Ag4PbP10 (R3m)

Ag4PbP10 was derived from Cu4SnP10 (R3m) by replacing Sn by Pb, then replacing Cu by Ag.

We optimised the atoms and lattice with plane-wave PBEsol in our DFT code, keeping the symmetry. We then ran the hybrid HSEsol (our DFT code) on the result. For comparison we relaxed it with the machine-learned potential PET-MAD-S 1.6.

Computing times, on virtual CPUs of a shared Intel Xeon (Granite Rapids) server
Method | k-points | One run
PBEsol (our DFT code) | 6×6×6 | 4.3 min on 1 CPU
MS2 (VASP) | 6×6×6 | not given
HSEsol (our DFT code) | 3×3×3 | 3.9 min on 2 CPUs
PET-MAD-S 1.6 | n/a | under 1 s on 1 CPU
One run is the wall time to compute the 15-atom cell from scratch, at fixed geometry with those k-points, plus any analysis of its bands, orbitals and charges, which differs between methods.

The HSEsol k-mesh misses a band edge, which was reached by a step of 0.34 eV along the PBEsol bands. Spin-orbit coupling is left out of the properties listed below, though the crystal holds Pb. The formation energy's elemental references include orthorhombic P.

Property | Method and value
Band gap (eV) | PBEsol gives 0.00, HSEsol gives 0.47
Formation energy (eV/atom) | PBEsol gives −0.043, PET-MAD-S 1.6 gives −0.082
Volume per atom (Å³) | PBEsol gives 20.47, PET-MAD-S 1.6 gives 21.40
Bulk modulus (GPa) | PET-MAD-S 1.6 gives 59

It has no band gap in PBEsol.

At 0 K, PET-MAD-S 1.6 finds no imaginary vibration at the zone centre.

data_Ag4PbP10
_symmetry_space_group_name_H-M 'R3m'
_symmetry_Int_Tables_number 160
_cell_length_a 7.533
_cell_length_b 7.533
_cell_length_c 18.74
_cell_angle_alpha 90
_cell_angle_beta 90
_cell_angle_gamma 120
loop_
_atom_site_label
_atom_site_fract_x
_atom_site_fract_y
_atom_site_fract_z
P1 0.3137 0.1568 0.1716
P2 0 0 0.1322
P3 0.3167 0.1584 0.2884
P4 0.1563 0.3126 0.3299
Ag1 0 0 0.0014
Ag2 0.007 0.5035 0.1256
Pb1 0 0 0.5752